Relaxed structures: Sn7GeAs8Se8

Hydrostatic pressure was applied to Sn7GeAs8Se8. The atoms and the lattice relaxed at each pressure.

Sn7GeAs8Se8 (P2), at 1 GPa, relaxed in r2SCAN+D3(BJ):
{"group": "P2", "cell": {"a": 5.339, "b": 11.568, "c": 10.747, "beta": 90.0}, "sites": [["As", "2e", 0.1615, 0.1161, 0.4191], ["As", "2e", 0.1749, 0.3737, 0.0743], ["As", "2e", 0.3373, 0.8848, 0.5804], ["As", "2e", 0.3379, 0.6171, 0.9196], ["Ge", "1c", 0.5, 0.2344, 0], ["Se", "2e", 0.1554, 0.9029, 0.1649], ["Se", "2e", 0.1633, 0.5982, 0.3369], ["Se", "2e", 0.3332, 0.4022, 0.6637], ["Se", "2e", 0.353, 0.105, 0.847], ["Sn", "1a", 0, 0.7653, 0], ["Sn", "1b", 0, 0.7359, 0.5], ["Sn", "1d", 0.5, 0.2655, 0.5], ["Sn", "2e", 0.0391, 0.2481, 0.753], ["Sn", "2e", 0.4615, 0.7515, 0.2498]]}

Sn7GeAs8Se8 (P2), at 1 GPa, relaxed in rVV10:
{"group": "P2", "cell": {"a": 5.469, "b": 11.441, "c": 11.002, "beta": 90.03}, "sites": [["As", "2e", 0.162, 0.1128, 0.4193], ["As", "2e", 0.1749, 0.3775, 0.0743], ["As", "2e", 0.3368, 0.8881, 0.5802], ["As", "2e", 0.3373, 0.6133, 0.9197], ["Ge", "1c", 0.5, 0.2327, 0], ["Se", "2e", 0.1502, 0.9083, 0.1672], ["Se", "2e", 0.159, 0.5923, 0.3348], ["Se", "2e", 0.3388, 0.4079, 0.6663], ["Se", "2e", 0.3562, 0.0994, 0.8453], ["Sn", "1a", 0, 0.7673, 0], ["Sn", "1b", 0, 0.7333, 0.5], ["Sn", "1d", 0.5, 0.2681, 0.5], ["Sn", "2e", 0.0415, 0.2482, 0.7531], ["Sn", "2e", 0.4591, 0.7514, 0.2497]]}

Sn7GeAs8Se8 (P2), at 2 GPa, relaxed in r2SCAN+D3(BJ):
{"group": "P2", "cell": {"a": 5.328, "b": 11.308, "c": 10.674, "beta": 90.0}, "sites": [["As", "2e", 0.1618, 0.113, 0.4188], ["As", "2e", 0.1753, 0.3769, 0.0746], ["As", "2e", 0.3372, 0.8882, 0.5808], ["As", "2e", 0.3378, 0.6136, 0.9192], ["Ge", "1c", 0.5, 0.235, 0], ["Se", "2e", 0.1516, 0.9053, 0.1659], ["Se", "2e", 0.1608, 0.5955, 0.3361], ["Se", "2e", 0.3364, 0.4049, 0.6648], ["Se", "2e", 0.3548, 0.1025, 0.8463], ["Sn", "1a", 0, 0.7642, 0], ["Sn", "1b", 0, 0.7367, 0.5], ["Sn", "1d", 0.5, 0.2649, 0.5], ["Sn", "2e", 0.0386, 0.2482, 0.7531], ["Sn", "2e", 0.4618, 0.7516, 0.2497]]}

Sn7GeAs8Se8 (P2), at 2 GPa, relaxed in rVV10:
{"group": "P2", "cell": {"a": 5.452, "b": 11.231, "c": 10.913, "beta": 90.03}, "sites": [["As", "2e", 0.1627, 0.1107, 0.4191], ["As", "2e", 0.1757, 0.3798, 0.0746], ["As", "2e", 0.3363, 0.8906, 0.5806], ["As", "2e", 0.3366, 0.6108, 0.9194], ["Ge", "1c", 0.5, 0.2327, 0], ["Se", "2e", 0.1469, 0.9106, 0.1685], ["Se", "2e", 0.1562, 0.59, 0.3335], ["Se", "2e", 0.3423, 0.4102, 0.6679], ["Se", "2e", 0.3578, 0.097, 0.8444], ["Sn", "1a", 0, 0.767, 0], ["Sn", "1b", 0, 0.7336, 0.5], ["Sn", "1d", 0.5, 0.2681, 0.5], ["Sn", "2e", 0.0413, 0.2483, 0.7531], ["Sn", "2e", 0.4593, 0.7514, 0.2497]]}

Sn7GeAs8Se8 (P2), at 3 GPa, relaxed in r2SCAN+D3(BJ):
{"group": "P2", "cell": {"a": 5.315, "b": 11.112, "c": 10.608, "beta": 90.0}, "sites": [["As", "2e", 0.162, 0.8892, 0.5814], ["As", "2e", 0.1757, 0.6207, 0.9252], ["As", "2e", 0.337, 0.1093, 0.4189], ["As", "2e", 0.3375, 0.3891, 0.0811], ["Ge", "1c", 0.5, 0.7646, 0], ["Se", "2e", 0.1479, 0.0928, 0.833], ["Se", "2e", 0.1586, 0.4066, 0.6648], ["Se", "2e", 0.3393, 0.593, 0.3342], ["Se", "2e", 0.3569, 0.8996, 0.1545], ["Sn", "1a", 0, 0.2365, 0], ["Sn", "1b", 0, 0.2629, 0.5], ["Sn", "1d", 0.5, 0.7353, 0.5], ["Sn", "2e", 0.0383, 0.7517, 0.2469], ["Sn", "2e", 0.462, 0.2483, 0.7504]]}

Sn7GeAs8Se8 (P2), at 3 GPa, relaxed in rVV10:
{"group": "P2", "cell": {"a": 5.438, "b": 11.06, "c": 10.841, "beta": 90.04}, "sites": [["As", "2e", 0.1633, 0.1091, 0.4189], ["As", "2e", 0.1764, 0.3814, 0.0747], ["As", "2e", 0.3359, 0.8925, 0.5809], ["As", "2e", 0.3361, 0.6088, 0.9192], ["Ge", "1c", 0.5, 0.2325, 0], ["Se", "2e", 0.1435, 0.9125, 0.1698], ["Se", "2e", 0.1541, 0.5879, 0.3325], ["Se", "2e", 0.3451, 0.4124, 0.6693], ["Se", "2e", 0.36, 0.0949, 0.8432], ["Sn", "1a", 0, 0.7668, 0], ["Sn", "1b", 0, 0.7337, 0.5], ["Sn", "1d", 0.5, 0.2684, 0.5], ["Sn", "2e", 0.0412, 0.2483, 0.7532], ["Sn", "2e", 0.4593, 0.7515, 0.2495]]}

Sn7GeAs8Se8 (P2), at 4 GPa, relaxed in r2SCAN+D3(BJ):
{"group": "P2", "cell": {"a": 5.303, "b": 10.952, "c": 10.55, "beta": 90.0}, "sites": [["As", "2e", 0.1624, 0.1091, 0.4185], ["As", "2e", 0.1761, 0.3811, 0.075], ["As", "2e", 0.3367, 0.8927, 0.5813], ["As", "2e", 0.3372, 0.6089, 0.9188], ["Ge", "1c", 0.5, 0.2356, 0], ["Se", "2e", 0.1452, 0.9089, 0.168], ["Se", "2e", 0.1561, 0.5915, 0.3343], ["Se", "2e", 0.3424, 0.4087, 0.6671], ["Se", "2e", 0.3584, 0.0986, 0.8449], ["Sn", "1a", 0, 0.7633, 0], ["Sn", "1b", 0, 0.7374, 0.5], ["Sn", "1d", 0.5, 0.2647, 0.5], ["Sn", "2e", 0.0382, 0.2483, 0.7531], ["Sn", "2e", 0.4621, 0.7517, 0.2495]]}

Sn7GeAs8Se8 (P2), at 4 GPa, relaxed in rVV10:
{"group": "P2", "cell": {"a": 5.422, "b": 10.922, "c": 10.77, "beta": 90.04}, "sites": [["As", "2e", 0.1638, 0.1079, 0.4188], ["As", "2e", 0.1771, 0.3828, 0.0749], ["As", "2e", 0.3354, 0.8941, 0.5811], ["As", "2e", 0.3354, 0.6073, 0.919], ["Ge", "1c", 0.5, 0.2323, 0], ["Se", "2e", 0.1407, 0.914, 0.1711], ["Se", "2e", 0.1515, 0.5862, 0.3313], ["Se", "2e", 0.348, 0.4139, 0.6707], ["Se", "2e", 0.3619, 0.0931, 0.8423], ["Sn", "1a", 0, 0.7669, 0], ["Sn", "1b", 0, 0.7337, 0.5], ["Sn", "1d", 0.5, 0.2687, 0.5], ["Sn", "2e", 0.0413, 0.2483, 0.7533], ["Sn", "2e", 0.4593, 0.7515, 0.2495]]}
